Relaxed structures: Rb2AcLaSe4

In Rb2AcLaSe4, one La atom in 4 was replaced by Y or Ba. All runs used one cell of 32 atoms, in which the atoms and the lattice relaxed.

Rb2AcLaSe4 (P2/m), relaxed in PBEsol:
{"group": "P2/m", "cell": {"a": 7.761, "b": 4.48, "c": 8.272, "beta": 108.21}, "sites": [["Ac", "1g", 0.5, 0, 0.5], ["La", "1f", 0, 0.5, 0.5], ["Rb", "1a", 0, 0, 0], ["Rb", "1e", 0.5, 0.5, 0], ["Se", "2m", 0.2279, 0, 0.7039], ["Se", "2n", 0.257, 0.5, 0.292]]}

Rb2AcLaSe4 (P2/m), relaxed in r2SCAN+D3(BJ):
{"group": "P2/m", "cell": {"a": 7.815, "b": 4.511, "c": 8.315, "beta": 108.24}, "sites": [["Ac", "1g", 0.5, 0, 0.5], ["La", "1f", 0, 0.5, 0.5], ["Rb", "1a", 0, 0, 0], ["Rb", "1e", 0.5, 0.5, 0], ["Se", "2m", 0.2289, 0, 0.7059], ["Se", "2n", 0.2567, 0.5, 0.2904]]}

Y substituting for La in Rb2AcLaSe4 (P2/m), 1 in 4, relaxed in r2SCAN:
{"group": "C2/m", "cell": {"a": 15.618, "b": 18.023, "c": 9.522, "beta": 123.16}, "sites": [["Ac", "8j", 0.2483, 0.3757, 0.5006], ["La", "2c", 0, 0, 0.5], ["La", "4h", 0, 0.2514, 0.5], ["Rb", "2a", 0, 0, 0], ["Rb", "2b", 0, 0.5, 0], ["Rb", "4g", 0, 0.2528, 0], ["Rb", "8j", 0.2499, 0.3755, 0.9994], ["Se", "4i", 0.2247, 0.5, 0.7038], ["Se", "4i", 0.2327, 0, 0.7079], ["Se", "8j", 0.0102, 0.3798, 0.2998], ["Se", "8j", 0.0126, 0.1256, 0.2951], ["Se", "8j", 0.2332, 0.2493, 0.7085], ["Y", "2d", 0, 0.5, 0.5]]}

Y substituting for La in Rb2AcLaSe4 (P2/m), 1 in 4, relaxed in PBEsol:
{"group": "C2/m", "cell": {"a": 15.424, "b": 17.796, "c": 9.398, "beta": 123.19}, "sites": [["Ac", "8j", 0.2482, 0.3757, 0.5005], ["La", "2c", 0, 0, 0.5], ["La", "4h", 0, 0.2514, 0.5], ["Rb", "2a", 0, 0, 0], ["Rb", "2b", 0, 0.5, 0], ["Rb", "4g", 0, 0.2527, 0], ["Rb", "8j", 0.2499, 0.3754, 0.9995], ["Se", "4i", 0.2248, 0.5, 0.7046], ["Se", "4i", 0.2327, 0, 0.7083], ["Se", "8j", 0.0099, 0.3797, 0.2993], ["Se", "8j", 0.0125, 0.1256, 0.2954], ["Se", "8j", 0.2331, 0.2493, 0.7088], ["Y", "2d", 0, 0.5, 0.5]]}

Ba substituting for La in Rb2AcLaSe4 (P2/m), 1 in 4, relaxed in r2SCAN:
{"group": "C2/m", "cell": {"a": 15.802, "b": 18.287, "c": 9.567, "beta": 123.31}, "sites": [["Ac", "8j", 0.2498, 0.1253, 0.5014], ["Ba", "2d", 0, 0.5, 0.5], ["La", "2c", 0, 0, 0.5], ["La", "4h", 0, 0.2495, 0.5], ["Rb", "2a", 0, 0, 0], ["Rb", "2b", 0, 0.5, 0], ["Rb", "4g", 0, 0.2443, 0], ["Rb", "8j", 0.2488, 0.3749, 0.9986], ["Se", "4i", 0.2323, 0, 0.7081], ["Se", "4i", 0.2461, 0.5, 0.7143], ["Se", "8j", 0.012, 0.1239, 0.2984], ["Se", "8j", 0.0151, 0.366, 0.288], ["Se", "8j", 0.2315, 0.2508, 0.7068]]}

Ba substituting for La in Rb2AcLaSe4 (P2/m), 1 in 4, relaxed in PBEsol:
{"group": "C2/m", "cell": {"a": 15.597, "b": 18.053, "c": 9.441, "beta": 123.3}, "sites": [["Ac", "8j", 0.2498, 0.1253, 0.5013], ["Ba", "2d", 0, 0.5, 0.5], ["La", "2c", 0, 0, 0.5], ["La", "4h", 0, 0.2495, 0.5], ["Rb", "2a", 0, 0, 0], ["Rb", "2b", 0, 0.5, 0], ["Rb", "4g", 0, 0.2446, 0], ["Rb", "8j", 0.2488, 0.3749, 0.9986], ["Se", "4i", 0.2321, 0, 0.7082], ["Se", "4i", 0.2461, 0.5, 0.7147], ["Se", "8j", 0.0118, 0.1239, 0.2984], ["Se", "8j", 0.015, 0.366, 0.2881], ["Se", "8j", 0.2314, 0.2508, 0.707]]}

Ba substituting for La in Rb2AcLaSe4 (P2/m), 1 in 4, relaxed in r2SCAN+D3(BJ):
{"group": "C2/m", "cell": {"a": 15.723, "b": 18.193, "c": 9.486, "beta": 123.44}, "sites": [["Ac", "8j", 0.2498, 0.1254, 0.5014], ["Ba", "2d", 0, 0.5, 0.5], ["La", "2c", 0, 0, 0.5], ["La", "4h", 0, 0.2494, 0.5], ["Rb", "2a", 0, 0, 0], ["Rb", "2b", 0, 0.5, 0], ["Rb", "4g", 0, 0.2441, 0], ["Rb", "8j", 0.2488, 0.375, 0.9986], ["Se", "4i", 0.233, 0, 0.71], ["Se", "4i", 0.2463, 0.5, 0.716], ["Se", "8j", 0.0113, 0.1239, 0.2964], ["Se", "8j", 0.0143, 0.3661, 0.2862], ["Se", "8j", 0.2322, 0.2507, 0.7088]]}
